Relaxed structures: RhAl

In RhAl, one Rh atom in 16 was replaced by Ni, Cu or Ir. All runs used one cell of 32 atoms, in which the atoms and the lattice relaxed.

Ni substituting for Rh in RhAl (Pm-3m), 1 in 16, relaxed in PBE:
{"group": "Fm-3m", "cell": {"a": 11.985}, "sites": [["Al", "32f", 0.1237, 0.1237, 0.1237], ["Al", "32f", 0.1249, 0.1249, 0.3751], ["Ni", "4a", 0, 0, 0], ["Rh", "4b", 0, 0, 0.5], ["Rh", "8c", 0.25, 0.25, 0.25], ["Rh", "24d", 0, 0.25, 0.25], ["Rh", "24e", 0, 0, 0.2491]]}

Cu substituting for Rh in RhAl (Pm-3m), 1 in 16, relaxed in PBE:
{"group": "Fm-3m", "cell": {"a": 12.005}, "sites": [["Al", "32f", 0.1244, 0.1244, 0.3756], ["Al", "32f", 0.1247, 0.1247, 0.1247], ["Cu", "4a", 0, 0, 0], ["Rh", "4b", 0, 0, 0.5], ["Rh", "8c", 0.25, 0.25, 0.25], ["Rh", "24d", 0, 0.25, 0.25], ["Rh", "24e", 0, 0, 0.2492]]}

Ir substituting for Rh in RhAl (Pm-3m), 1 in 16, relaxed in PBE:
{"group": "Fm-3m", "cell": {"a": 12.008}, "sites": [["Al", "32f", 0.1251, 0.1251, 0.3749], ["Al", "32f", 0.1252, 0.1252, 0.1252], ["Ir", "4a", 0, 0, 0], ["Rh", "4b", 0, 0, 0.5], ["Rh", "8c", 0.25, 0.25, 0.25], ["Rh", "24d", 0, 0.25, 0.25], ["Rh", "24e", 0, 0, 0.2502]]}
